Relaxed structures: NaTiO2

Films of NaTiO2 with (11-20) faces were cut to different thicknesses. Each has the bulk's composition, and bare surfaces. Indices refer to the conventional cell of the ordered crystal (R-3m). The in-plane lattice was held at the bulk's, and all atoms relaxed.

The (11-20) surface of NaTiO2 (R-3m), 4.5 Å film, relaxed in PBE (Quantum ESPRESSO):
12
Lattice="5.8206 0.0041 0 -1.5449 4.9528 0 0 0 15.9951" pbc="T T F"
Na -0.772 2.476 6.293
O 1.473 1.228 6.526
O 2.802 3.729 6.526
Ti 2.91 0.002 6.825
Na 0 0 7.998
O 3.872 1.349 7.998
Ti 2.138 2.478 7.998
O 0.403 3.608 7.998
Ti 2.91 0.002 9.17
O 1.473 1.228 9.469
O 2.802 3.729 9.469
Na -0.772 2.476 9.702

The (11-20) surface of NaTiO2 (R-3m), 6.0 Å film, relaxed in PBE (Quantum ESPRESSO):
16
Lattice="5.8206 0.0041 0 -1.5449 4.9528 0 0 0 17.4927" pbc="T T F"
Na -0.772 2.476 6.224
O 1.464 1.194 6.514
O 2.811 3.763 6.514
Ti 2.91 0.002 6.891
Na 0 0 7.909
O 3.821 1.312 7.944
Ti 2.138 2.478 7.917
O 0.454 3.645 7.944
O 1.227 1.168 9.549
O 3.049 3.788 9.549
Ti 2.91 0.002 9.576
Na -0.772 2.476 9.584
Ti 2.138 2.478 10.601
O 3.584 1.287 10.978
O 0.692 3.67 10.978
Na 0 0 11.269

The (11-20) surface of NaTiO2 (R-3m), 7.5 Å film, relaxed in PBE (Quantum ESPRESSO):
20
Lattice="5.8206 0.0041 0 -1.5449 4.9528 0 0 0 18.9902" pbc="T T F"
Na -0.772 2.476 6.223
O 1.472 1.206 6.545
O 2.804 3.751 6.545
Ti 2.91 0.002 6.923
Na 0 0 7.923
O 3.86 1.303 7.942
O 0.416 3.654 7.942
Ti 2.138 2.478 7.952
Ti 2.91 0.002 9.495
O 1.327 1.343 9.495
Na -0.772 2.476 9.495
O 2.948 3.614 9.495
O 3.86 1.303 11.048
Ti 2.138 2.478 11.038
O 0.416 3.654 11.048
Na 0 0 11.068
Ti 2.91 0.002 12.067
O 1.472 1.206 12.445
O 2.804 3.751 12.445
Na -0.772 2.476 12.767

The (11-20) surface of NaTiO2 (R-3m), 9.0 Å film, relaxed in PBE (Quantum ESPRESSO):
24
Lattice="5.8206 0.0041 0 -1.5449 4.9528 0 0 0 20.4878" pbc="T T F"
Na -0.772 2.476 6.21
O 1.464 1.217 6.555
O 2.812 3.739 6.555
Ti 2.91 0.002 6.902
Na 0 0 7.904
O 3.854 1.35 7.924
Ti 2.138 2.478 7.912
O 0.422 3.607 7.924
Ti 2.91 0.002 9.433
O 1.351 1.311 9.496
Na -0.772 2.476 9.513
O 2.925 3.646 9.496
Na 0 0 10.975
O 3.698 1.17 10.992
O 0.578 3.787 10.992
Ti 2.138 2.478 11.055
Ti 2.91 0.002 12.576
O 1.195 1.13 12.564
Na -0.772 2.476 12.584
O 3.081 3.827 12.564
Ti 2.138 2.478 13.585
O 3.584 1.263 13.933
O 0.691 3.694 13.933
Na 0 0 14.277
